Relaxed structures: TaNbCN

Films of TaNbCN with (11-20) faces were cut to different thicknesses. Each has the bulk's composition, and bare surfaces. The in-plane lattice was held at the bulk's, and all atoms relaxed.

The (11-20) surface of TaNbCN (R3m), 4.7 Å film, relaxed in PBEsol (VASP):
12
Lattice="5.4325 0 0 -1.7979 5.1057 0 0 0 16.1252" pbc="T T F"
C 2.703 0.002 6.475
N -0.861 2.546 6.549
Ta 0.869 1.289 6.673
Nb 2.748 3.827 6.682
N 0.018 0.018 8.063
Nb 3.594 1.241 8.063
C 1.802 2.543 8.063
Ta 0.025 3.846 8.063
Nb 2.748 3.827 9.443
Ta 0.869 1.289 9.452
N -0.861 2.546 9.576
C 2.703 0.002 9.651

The (11-20) surface of TaNbCN (R3m), 6.3 Å film, relaxed in PBEsol (VASP):
16
Lattice="5.4325 0 0 -1.7979 5.1057 0 0 0 17.6878" pbc="T T F"
C 2.682 0.018 6.465
N -0.871 2.541 6.535
Ta 0.854 1.282 6.705
Nb 2.785 3.817 6.709
Ta 0.066 3.841 7.94
Nb 3.562 1.259 7.953
N 0.026 0.02 8.056
C 1.799 2.538 8.056
N -0.873 2.573 9.632
C 0.9 5.091 9.632
Ta 0.965 1.288 9.748
Nb 2.663 3.812 9.735
Nb 3.684 1.264 10.979
Ta -0.045 3.835 10.983
C 1.783 2.571 11.223
N -1.77 5.094 11.153

The (11-20) surface of TaNbCN (R3m), 7.8 Å film, relaxed in PBEsol (VASP):
20
Lattice="5.4325 0 0 -1.7979 5.1057 0 0 0 19.2504" pbc="T T F"
C 2.677 0.02 6.507
N -0.861 2.534 6.459
Ta 0.819 1.299 6.694
Nb 2.851 3.77 6.696
Nb 3.567 1.246 7.897
Ta 0.026 3.824 7.926
C 1.803 2.551 8.049
N 0.012 0.022 8.09
C 2.702 0.002 9.625
Ta 0.992 1.292 9.625
N -0.832 2.611 9.625
Nb 2.611 3.856 9.625
N 0.012 0.022 11.16
C 1.803 2.551 11.201
Ta 0.026 3.824 11.325
Nb 3.567 1.246 11.354
Ta 0.819 1.299 12.556
Nb 2.851 3.77 12.554
C 2.677 0.02 12.744
N -0.861 2.534 12.791

The (11-20) surface of TaNbCN (R3m), 9.4 Å film, relaxed in PBEsol (VASP):
24
Lattice="5.4325 0 0 -1.7979 5.1057 0 0 0 20.813" pbc="T T F"
C 2.685 0.015 6.521
N -0.867 2.545 6.511
Ta 0.824 1.293 6.704
Nb 2.815 3.801 6.724
Nb 3.562 1.252 7.952
C 1.796 2.54 8.02
Ta 0.054 3.843 7.964
N 0.02 0.016 8.065
Ta 0.974 1.275 9.605
Nb 2.651 3.829 9.591
C 0.907 5.105 9.63
N -0.864 2.567 9.698
N 0.035 0.015 11.115
Nb 3.55 1.276 11.222
C 1.806 2.552 11.183
Ta 0.076 3.828 11.208
N -0.879 2.569 12.748
Ta 0.953 1.29 12.849
C 0.897 5.093 12.793
Nb 2.663 3.805 12.861
Nb 3.714 1.249 14.089
Ta -0.075 3.845 14.109
C 1.786 2.567 14.292
N -1.766 5.098 14.302
